Orthorhombic NaK3H4 from first principles

This crystal was built from NaLi3H4 (Pmmm; itself made from LiH by substitution) by replacing Li by K.

VASP relaxed the cell in r2SCAN, with PBE PAW potentials (H, Na_pv, K_sv), a 520 eV cutoff, Gaussian smearing of 0.1 eV. A copy was also relaxed with PBE (VASP) and the machine-learned potential PET-OMat-S.

Computing times, on virtual CPUs of a shared server
Method | k-points | One run
r2SCAN (VASP) | 11×8×6 | not given
r2SCAN (GPAW) | 11×8×6 | 3.2 min on 6 CPUs
PBE (VASP) | 11×8×6 | not given
PET-OMat-S | n/a | under 1 s on 1 CPU
One run is the wall time to compute the 8-atom cell from scratch, at fixed geometry with those k-points, plus any analysis of its bands, orbitals and charges, which differs between methods.

The crystal is orthorhombic (Pmmm). Its primitive cell in fractional coordinates:
a, b, c = 3.822, 5.496, 7.773 Å; α, β, γ = 90°, 90°, 90°
H 0 0.5 0
H 0.5 0 0.7767
H 0 0.5 0.5
H 0.5 0 0.2233
K 0.5 0.5 0.7596
K 0 0 0.5
K 0.5 0.5 0.2404
Na 0 0 0

K has 6 H at 2.67 to 2.88 Å; Na has 6 H at 2.58 to 2.75 Å.

Band gap (eV): r2SCAN gives 3.34, PBE gives 2.85
Formation energy (eV/atom): r2SCAN gives −0.261, PBE gives −0.167, PET-OMat-S gives −0.190
Volume per atom (Å³): r2SCAN gives 20.41, PBE gives 20.88, PET-OMat-S gives 20.89
Bulk modulus (GPa): PBE gives 15, PET-OMat-S gives 15
Harmonic-mean electron mass (m_e): r2SCAN gives 0.513, PBE gives 0.509
Harmonic-mean hole mass (m_e): r2SCAN gives 1.32, PBE gives 1.30
Shear modulus (GPa): PBE gives 11, PET-OMat-S gives 11
Debye temperature from elasticity (K): PBE gives 333, PET-OMat-S gives 338

In r2SCAN the gap is indirect; the valence edge is mainly H s; the conduction edge is mainly Na s and K d. Local-orbital LDA in the program SIESTA disagrees on the volume per atom, giving 18.79 Å³.

At 0 K, PBE finds it unstable, with imaginary vibration at the zone centre (down to 145i cm⁻¹).